Monoclinic In4GaBP3As3 from first principles

In4GaBP3As3 was built from In4Ga2P3As3 (Cm; itself made from In2PAs by substitution) by replacing 50% of the Ga by B in an ordered pattern.

The geometry is from r2SCAN (VASP, 520 eV cutoff) under symmetry constraints. Values from PBEsol (VASP) and the machine-learned potential PET-MAD-S 1.6 follow a separate relaxation.

Computing times, on virtual CPUs of a shared Intel Xeon server
Method | k-points | One run
r2SCAN (VASP) | 8×8×8 | 4.7 min on 16 CPUs
PBEsol (VASP) | 8×8×8 | 4.7 min on 8 CPUs
r2SCAN+D4 (VASP) | 8×8×8 | 11 min on 8 CPUs
PET-MAD-S 1.6 | n/a | under 1 s on 1 CPU
One run is the wall time to compute the 12-atom cell from scratch, at fixed geometry with those k-points, plus any analysis of its bands, orbitals and charges, which differs between methods.

The formation energy's elemental references include orthorhombic P.

data_In4GaBP3As3
_symmetry_space_group_name_H-M 'Cm'
_symmetry_Int_Tables_number 8
_cell_length_a 13.333
_cell_length_b 4.012
_cell_length_c 11.58
_cell_angle_alpha 90
_cell_angle_beta 115.47
_cell_angle_gamma 90
loop_
_atom_site_label
_atom_site_fract_x
_atom_site_fract_y
_atom_site_fract_z
P1 0.8448 0 0.7988
P2 0.1387 0 0.4659
P3 0.5037 0 0.1149
B1 0.0021 0 0.4927
Ga1 0.9987 0 0
As1 0.1632 0 0.9623
As2 0.4975 0 0.5896
As3 0.8533 0 0.3263
In1 0.3321 0 0.6602
In2 0.6637 0 0.8205
In3 0.6594 0 0.3417
In4 0.3429 0 0.1771

Property | r2SCAN | PBEsol | PET-MAD-S 1.6
Band gap (eV) | 0.56 | 0.21 | n/a
Formation energy (eV/atom) | −0.258 | −0.116 | −0.258
Volume per atom (Å³) | 23.30 | 23.01 | 23.19
Bulk modulus (GPa) | n/a | n/a | 69

In r2SCAN the gap is direct. The tight-binding model GFN1-xTB has no result, as it failed a test of convergence.

At 0 K, PET-MAD-S 1.6 finds no imaginary vibration in a supercell of 48 atoms. Its r2SCAN energy of mixing from In4Ga2P3As3 and In4B2P3As3 in the Cm structure is +6 meV/atom.